Relaxed structures: TaNbN2

A uniaxial stress strained TaNbN2 along [11-20]. Positive strain is tensile. The atoms and the rest of the lattice relaxed, so that the only stress is the imposed one.

TaNbN2 (P3m1), relaxed in PBEsol (VASP):
{"group": "P3m1", "cell": {"a": 2.952, "c": 16.611}, "sites": [["N", "1b", "1/3", "2/3", 0.0006], ["N", "1b", "1/3", "2/3", 0.1665], ["N", "1b", "1/3", "2/3", 0.3332], ["N", "1b", "1/3", "2/3", 0.5001], ["N", "1b", "1/3", "2/3", 0.6665], ["N", "1b", "1/3", "2/3", 0.8331], ["Nb", "1a", 0, 0, 0.2503], ["Nb", "1a", 0, 0, 0.9169], ["Nb", "1c", "2/3", "1/3", 0.4161], ["Ta", "1a", 0, 0, 0.5827], ["Ta", "1c", "2/3", "1/3", 0.0836], ["Ta", "1c", "2/3", "1/3", 0.7504]]}

TaNbN2 (P3m1), relaxed in rSCAN (VASP):
{"group": "P3m1", "cell": {"a": 2.959, "c": 16.789}, "sites": [["N", "1b", "1/3", "2/3", 0.0006], ["N", "1b", "1/3", "2/3", 0.1663], ["N", "1b", "1/3", "2/3", 0.3332], ["N", "1b", "1/3", "2/3", 0.5003], ["N", "1b", "1/3", "2/3", 0.6666], ["N", "1b", "1/3", "2/3", 0.833], ["Nb", "1a", 0, 0, 0.2503], ["Nb", "1a", 0, 0, 0.9169], ["Nb", "1c", "2/3", "1/3", 0.4161], ["Ta", "1a", 0, 0, 0.5828], ["Ta", "1c", "2/3", "1/3", 0.0836], ["Ta", "1c", "2/3", "1/3", 0.7503]]}

TaNbN2 (P3m1), -2% uniaxial strain along [11-20], relaxed in PBEsol (VASP):
{"group": "Cm", "cell": {"a": 5.144, "b": 2.893, "c": 16.677, "beta": 90.0}, "sites": [["N", "2a", 0.1664, 0.5, 0.0006], ["N", "2a", 0.1665, 0.5, 0.8331], ["N", "2a", 0.1665, 0.5, 0.1665], ["N", "2a", 0.1668, 0.5, 0.6665], ["N", "2a", 0.1668, 0.5, 0.3332], ["N", "2a", 0.167, 0.5, 0.5], ["Nb", "2a", 0.3353, 0, 0.4161], ["Nb", "2a", 0.498, 0.5, 0.9169], ["Nb", "2a", 0.4982, 0.5, 0.2503], ["Ta", "2a", 0.335, 0, 0.0836], ["Ta", "2a", 0.3351, 0, 0.7503], ["Ta", "2a", 0.4985, 0.5, 0.5827]]}

TaNbN2 (P3m1), -2% uniaxial strain along [11-20], relaxed in rSCAN (VASP):
{"group": "Cm", "cell": {"a": 5.157, "b": 2.9, "c": 16.851, "beta": 90.0}, "sites": [["N", "2a", 0.1665, 0.5, 0.833], ["N", "2a", 0.1665, 0.5, 0.0006], ["N", "2a", 0.1665, 0.5, 0.1664], ["N", "2a", 0.1667, 0.5, 0.6666], ["N", "2a", 0.1668, 0.5, 0.3332], ["N", "2a", 0.167, 0.5, 0.5003], ["Nb", "2a", 0.335, 0, 0.4162], ["Nb", "2a", 0.4984, 0.5, 0.9169], ["Nb", "2a", 0.4984, 0.5, 0.2503], ["Ta", "2a", 0.3346, 0, 0.7503], ["Ta", "2a", 0.3347, 0, 0.0836], ["Ta", "2a", 0.4988, 0.5, 0.5828]]}

TaNbN2 (P3m1), -1% uniaxial strain along [11-20], relaxed in PBEsol (VASP):
{"group": "Cm", "cell": {"a": 5.128, "b": 2.922, "c": 16.643, "beta": 90.0}, "sites": [["N", "2a", 0.1665, 0.5, 0.9994], ["N", "2a", 0.1666, 0.5, 0.1669], ["N", "2a", 0.1666, 0.5, 0.8335], ["N", "2a", 0.1667, 0.5, 0.3335], ["N", "2a", 0.1667, 0.5, 0.6668], ["N", "2a", 0.1668, 0.5, 0.4999], ["Nb", "2a", 0.3343, 0, 0.5839], ["Nb", "2a", 0.499, 0.5, 0.0831], ["Nb", "2a", 0.4991, 0.5, 0.7497], ["Ta", "2a", 0.3341, 0, 0.9164], ["Ta", "2a", 0.3342, 0, 0.2496], ["Ta", "2a", 0.4992, 0.5, 0.4173]]}

TaNbN2 (P3m1), -1% uniaxial strain along [11-20], relaxed in rSCAN (VASP):
{"group": "Cm", "cell": {"a": 5.142, "b": 2.929, "c": 16.82, "beta": 90.0}, "sites": [["N", "2a", 0.1666, 0.5, 0.833], ["N", "2a", 0.1666, 0.5, 0.0006], ["N", "2a", 0.1666, 0.5, 0.1663], ["N", "2a", 0.1667, 0.5, 0.6666], ["N", "2a", 0.1667, 0.5, 0.3332], ["N", "2a", 0.1668, 0.5, 0.5003], ["Nb", "2a", 0.3342, 0, 0.4161], ["Nb", "2a", 0.4991, 0.5, 0.2503], ["Nb", "2a", 0.4991, 0.5, 0.9169], ["Ta", "2a", 0.3341, 0, 0.7503], ["Ta", "2a", 0.3342, 0, 0.0836], ["Ta", "2a", 0.4992, 0.5, 0.5828]]}

TaNbN2 (P3m1), +1% uniaxial strain along [11-20], relaxed in PBEsol (VASP):
{"group": "Cm", "cell": {"a": 5.097, "b": 2.981, "c": 16.58, "beta": 90.0}, "sites": [["N", "2a", 0.3332, 0, 0.9993], ["N", "2a", 0.3332, 0, 0.8336], ["N", "2a", 0.3332, 0, 0.167], ["N", "2a", 0.3334, 0, 0.6668], ["N", "2a", 0.3334, 0, 0.3335], ["N", "2a", 0.3335, 0, 0.4999], ["Nb", "2a", 0.1675, 0.5, 0.5839], ["Nb", "2a", 0.4991, 0.5, 0.0831], ["Nb", "2a", 0.4993, 0.5, 0.7497], ["Ta", "2a", 0.1673, 0.5, 0.9164], ["Ta", "2a", 0.1674, 0.5, 0.2496], ["Ta", "2a", 0.4994, 0.5, 0.4173]]}

TaNbN2 (P3m1), +1% uniaxial strain along [11-20], relaxed in rSCAN (VASP):
{"group": "Cm", "cell": {"a": 5.108, "b": 2.988, "c": 16.764, "beta": 90.0}, "sites": [["N", "2a", 0.3333, 0, 0.8329], ["N", "2a", 0.3333, 0, 0.1663], ["N", "2a", 0.3333, 0, 0.6666], ["N", "2a", 0.3333, 0, 0.0007], ["N", "2a", 0.3334, 0, 0.3332], ["N", "2a", 0.3334, 0, 0.5003], ["Nb", "2a", 0.1674, 0.5, 0.4161], ["Nb", "2a", 0.4992, 0.5, 0.9169], ["Nb", "2a", 0.4993, 0.5, 0.2503], ["Ta", "2a", 0.1674, 0.5, 0.7503], ["Ta", "2a", 0.1674, 0.5, 0.0836], ["Ta", "2a", 0.4993, 0.5, 0.5828]]}

TaNbN2 (P3m1), +2% uniaxial strain along [11-20], relaxed in PBEsol (VASP):
{"group": "Cm", "cell": {"a": 5.082, "b": 3.011, "c": 16.55, "beta": 90.0}, "sites": [["N", "2a", 0.333, 0, 0.9993], ["N", "2a", 0.3331, 0, 0.8336], ["N", "2a", 0.3331, 0, 0.167], ["N", "2a", 0.3335, 0, 0.6668], ["N", "2a", 0.3335, 0, 0.3334], ["N", "2a", 0.3337, 0, 0.4999], ["Nb", "2a", 0.1684, 0.5, 0.5839], ["Nb", "2a", 0.4982, 0.5, 0.0831], ["Nb", "2a", 0.4985, 0.5, 0.7497], ["Ta", "2a", 0.168, 0.5, 0.9164], ["Ta", "2a", 0.1682, 0.5, 0.2496], ["Ta", "2a", 0.4988, 0.5, 0.4173]]}

TaNbN2 (P3m1), +2% uniaxial strain along [11-20], relaxed in rSCAN (VASP):
{"group": "Cm", "cell": {"a": 5.092, "b": 3.018, "c": 16.741, "beta": 90.0}, "sites": [["N", "2a", 0.3332, 0, 0.8329], ["N", "2a", 0.3332, 0, 0.0007], ["N", "2a", 0.3332, 0, 0.1663], ["N", "2a", 0.3334, 0, 0.6666], ["N", "2a", 0.3334, 0, 0.3332], ["N", "2a", 0.3336, 0, 0.5003], ["Nb", "2a", 0.1681, 0.5, 0.4161], ["Nb", "2a", 0.4985, 0.5, 0.9169], ["Nb", "2a", 0.4987, 0.5, 0.2503], ["Ta", "2a", 0.1679, 0.5, 0.0836], ["Ta", "2a", 0.1679, 0.5, 0.7503], ["Ta", "2a", 0.4989, 0.5, 0.5828]]}

TaNbN2 (P3m1), +2% uniaxial strain along [11-20], other dimensions held, relaxed in PBEsol (VASP):
{"group": "Cm", "cell": {"a": 5.113, "b": 3.011, "c": 16.611, "beta": 90.0}, "sites": [["N", "2a", 0.3331, 0, 0.0007], ["N", "2a", 0.3332, 0, 0.1664], ["N", "2a", 0.3332, 0, 0.833], ["N", "2a", 0.3334, 0, 0.3332], ["N", "2a", 0.3335, 0, 0.6666], ["N", "2a", 0.3336, 0, 0.5002], ["Nb", "2a", 0.1679, 0.5, 0.4161], ["Nb", "2a", 0.4987, 0.5, 0.9169], ["Nb", "2a", 0.499, 0.5, 0.2503], ["Ta", "2a", 0.1676, 0.5, 0.0836], ["Ta", "2a", 0.1677, 0.5, 0.7504], ["Ta", "2a", 0.4992, 0.5, 0.5827]]}

TaNbN2 (P3m1), +2% uniaxial strain along [11-20], other dimensions held, relaxed in rSCAN (VASP):
{"group": "Cm", "cell": {"a": 5.125, "b": 3.018, "c": 16.789, "beta": 90.0}, "sites": [["N", "2a", 0.3332, 0, 0.8329], ["N", "2a", 0.3332, 0, 0.0007], ["N", "2a", 0.3333, 0, 0.1662], ["N", "2a", 0.3334, 0, 0.6666], ["N", "2a", 0.3334, 0, 0.3332], ["N", "2a", 0.3335, 0, 0.5004], ["Nb", "2a", 0.1676, 0.5, 0.4161], ["Nb", "2a", 0.499, 0.5, 0.9169], ["Nb", "2a", 0.4991, 0.5, 0.2503], ["Ta", "2a", 0.1675, 0.5, 0.7503], ["Ta", "2a", 0.1675, 0.5, 0.0836], ["Ta", "2a", 0.4993, 0.5, 0.5828]]}
